Relaxed structures: Zr2SSe2Te

In a sheet of Zr2SSe2Te, every Zr atom was replaced by Ti, Sn or Hf. Each began in the structure of Zr2SSe2Te, and the atoms and the in-plane lattice relaxed within its symmetry.

A sheet of Ti2SSe2Te, relaxed in PBE (GPAW):
6
Lattice="3.5072 0 0 0 6.1926 0 0 0 16.3705" pbc="T T F"
Te 1.754 5.177 6.466
S 0 2.059 6.972
Ti 1.754 1.103 8.329
Ti 0 4.065 8.356
Se 0 6.16 9.838
Se 1.754 3.11 9.908

A sheet of Sn2SSe2Te, relaxed in PBE (GPAW):
6
Lattice="3.8885 0 0 0 6.7192 0 0 0 16.4809" pbc="T T F"
Te 1.944 5.596 6.536
S 0 2.265 6.968
Sn 1.944 1.149 8.373
Sn 0 4.442 8.399
Se 1.944 3.35 9.992
Se 0 6.715 9.955

A sheet of Hf2SSe2Te, relaxed in PBE (GPAW):
6
Lattice="3.7874 0 0 0 6.5528 0 0 0 16.5068" pbc="T T F"
Te 1.894 5.468 6.524
S 0 2.174 7.037
Hf 1.894 1.132 8.395
Hf 0 4.327 8.416
Se 0 6.533 9.95
Se 1.894 3.3 9.986

A sheet of Sn2SSe2Te, held on the lattice of Zr2SSe2Te, relaxed in PBE (GPAW):
6
Lattice="3.7958 0 0 0 6.5869 0 0 0 16.5121" pbc="T T F"
Te 1.898 5.486 6.482
S 0 2.227 6.927
Sn 1.898 1.122 8.347
Sn 0 4.353 8.411
Se 0 0.009 9.968
Se 1.898 3.27 10.016
